Relaxed structures: SnGeSe2

A uniaxial stress strained SnGeSe2 along [100]. Positive strain is tensile. Indices refer to the conventional cell of the ordered crystal (Pmc21). The atoms and the rest of the lattice relaxed, so that the only stress is the imposed one.

SnGeSe2 (Pmc21), -2% uniaxial strain along [100], relaxed in rev-vdW-DF2 (VASP):
{"group": "Pmc2_1", "cell": {"a": 3.95, "b": 4.528, "c": 11.292}, "sites": [["Ge", "2b", 0.5, 0.375, 0.3761], ["Se", "2a", 0, 0.248, 0.8603], ["Se", "2b", 0.5, 0.2813, 0.1525], ["Sn", "2a", 0, 0.1396, 0.6111]]}

SnGeSe2 (Pmc21), -1% uniaxial strain along [100], relaxed in rev-vdW-DF2 (VASP):
{"group": "Pmc2_1", "cell": {"a": 3.99, "b": 4.489, "c": 11.292}, "sites": [["Ge", "2b", 0.5, 0.3728, 0.3756], ["Se", "2a", 0, 0.2485, 0.8606], ["Se", "2b", 0.5, 0.2798, 0.1521], ["Sn", "2a", 0, 0.1437, 0.6117]]}

SnGeSe2 (Pmc21), +1% uniaxial strain along [100], relaxed in rev-vdW-DF2 (VASP):
{"group": "Pmc2_1", "cell": {"a": 4.071, "b": 4.411, "c": 11.304}, "sites": [["Ge", "2b", 0.5, 0.3663, 0.3741], ["Se", "2a", 0, 0.2508, 0.8612], ["Se", "2b", 0.5, 0.2768, 0.1512], ["Sn", "2a", 0, 0.1527, 0.6134]]}

SnGeSe2 (Pmc21), +2% uniaxial strain along [100], relaxed in rev-vdW-DF2 (VASP):
{"group": "Pmc2_1", "cell": {"a": 4.111, "b": 4.375, "c": 11.307}, "sites": [["Ge", "2b", 0.5, 0.3646, 0.3735], ["Se", "2a", 0, 0.2509, 0.8616], ["Se", "2b", 0.5, 0.2764, 0.1508], ["Sn", "2a", 0, 0.1555, 0.6141]]}

SnGeSe2 (Pmc21), +2% uniaxial strain along [100], other dimensions held, relaxed in rev-vdW-DF2 (VASP):
{"group": "Pmc2_1", "cell": {"a": 4.111, "b": 4.447, "c": 11.299}, "sites": [["Ge", "2b", 0.5, 0.368, 0.3737], ["Se", "2a", 0, 0.2542, 0.8611], ["Se", "2b", 0.5, 0.2753, 0.1509], ["Sn", "2a", 0, 0.1487, 0.6143]]}
